Ho6Mn6CoAl16 (Fm-3m)

The starting structure is that of Zr6Co7Al16 (Fm-3m), with Zr replaced by Ho, and the Co on one of its sites replaced by Mn.

Method
VASP relaxed the atoms and the lattice in PBE, with PBE PAW potentials (Al, Mn_pv, Co, Ho_3), a 520 eV cutoff, Gaussian smearing of 0.1 eV and 4×4×4 k-points along the computed cell's own vectors. The spins are collinear and spin–orbit coupling is left out, so no moment has an orbital part. An atom's moment is the part within a sphere round it, so the atoms' moments needn't add up to the cell's. In a test, such moments on V to Ni lay typically 0.2 to 0.4 μB from measured ordered moments. In a test, a search of spin orders like the one below ended with antiparallel spins for three in four known antiferromagnets, and with parallel ones for seven in eight ferromagnets.

Computing times, on virtual CPUs of a shared Intel Xeon server
Method | k-points | Work | Runs | Total CPU time
PBE (VASP) | 4×4×4 | 1 cell of 29 atoms, relaxed | 4 | 4.2 h
A total includes any relaxation, mostly from another method's geometry, and further runs for band edges, spin states, other properties or references, whose cells and meshes can differ.

The 4f electrons of Ho are frozen in the core, as in Ho³⁺, so no computed moment includes theirs. By Hund's rules the free ion has 10 μB, from spin and orbit together, and a crystal's field can lower that. The PBE formation energy is against the pure elements, each relaxed by the same method, and has no fitted corrections. In a test on known compounds, such values lay typically 0.05 eV per atom from measured enthalpies, and over 0.18 in one case of ten. It doesn't show whether the crystal is stable against other compounds.

Structure
The crystal is cubic, Fm-3m (No. 225), with a = 12.592 Å. These and the sites are of the conventional cell, and the computed one has 29 atoms.

Element | Site | Position | Spin moment in PBE, without the 4f electrons of Ho (μB)
Al | 32f | 0.1171, 0.1171, 0.1171 | −0.03
Al | 32f | 0.1708, 0.1708, 0.3292 | −0.02
Mn | 24d | 0, 1/4, 1/4 | 2.55
Co | 4a | 0, 0, 0 | −0.45
Ho | 24e | 0, 0, 0.2952 | −0.21

Results
Property | Method and value
Net spin moment of the 29-atom cell, without the 4f electrons of Ho | PBE gives 13.24 μB
Formation energy | PBE gives −0.354 eV/atom
Volume | PBE gives 17.21 Å³ per atom

In PBE the state given has antiparallel spins that don't cancel, and no gap or one of under 0.1 eV. Its spins started with sizes of 4 μB on Mn and 2.5 μB on Co. The crystal was first relaxed from a start with parallel spins, and two other patterns of signs were then tried at that geometry. The first state is the one given. The nearest other had antiparallel spins that don't cancel, with a net moment of 8.33 μB for this cell, and lay 3 meV per atom of Co or Mn above it. So small a difference leaves the true order open. The relaxation kept the symmetry of the atoms and their starting spins. Any distortions of under 0.02 Å were then averaged out.